Computed properties of Zr5In2Sn (I4/mmm)

Zr5In2Sn was modelled from Ti5In2Sn (I4/mmm) by replacing Ti by Zr.

Structure relaxed by r2SCAN in the program VASP. Relaxed separately: PBEsol (VASP) and the machine-learned potential SevenNet-l3i5.

Computing times, on virtual CPUs of a shared Intel Xeon server
Method | k-points | One run
r2SCAN (VASP) | 10×10×10 | 3.1 min on 6 CPUs
PBEsol (VASP) | 10×10×10 | 3.7 min on 2 CPUs
OFR2 (VASP) | 10×10×10 | 3 min on 4 CPUs
SevenNet-l3i5 | n/a | under 1 s on 1 CPU
One run is the wall time to compute the 8-atom cell from scratch, at fixed geometry with those k-points, plus any analysis of its bands, orbitals and charges, which differs between methods.

The density of states is a broadened average over interpolated bands, and can be 20% or more from the value at the Fermi level itself.

Method | Formation energy (eV/atom) | Volume per atom (Å³) | Bulk modulus (GPa) | Density of states at E_F (states/eV per atom)
r2SCAN | −0.428 | 22.18 | n/a | 0.81
PBEsol | −0.418 | 21.42 | n/a | 0.87
SevenNet-l3i5 | −0.346 | 22.40 | 97 | n/a

It has no band gap in r2SCAN, and the states at the Fermi level are mainly Zr d.

At 0 K, SevenNet-l3i5 finds no imaginary vibration in a supercell of 32 atoms.

data_Zr5In2Sn
_symmetry_space_group_name_H-M 'I4/mmm'
_symmetry_Int_Tables_number 139
_cell_length_a 4.456
_cell_length_b 4.456
_cell_length_c 17.871
_cell_angle_alpha 90
_cell_angle_beta 90
_cell_angle_gamma 90
loop_
_atom_site_label
_atom_site_fract_x
_atom_site_fract_y
_atom_site_fract_z
Zr1 0 0 0
Zr2 0 0.5 0.125
In1 0 0 0.2495
Sn1 0 0 0.5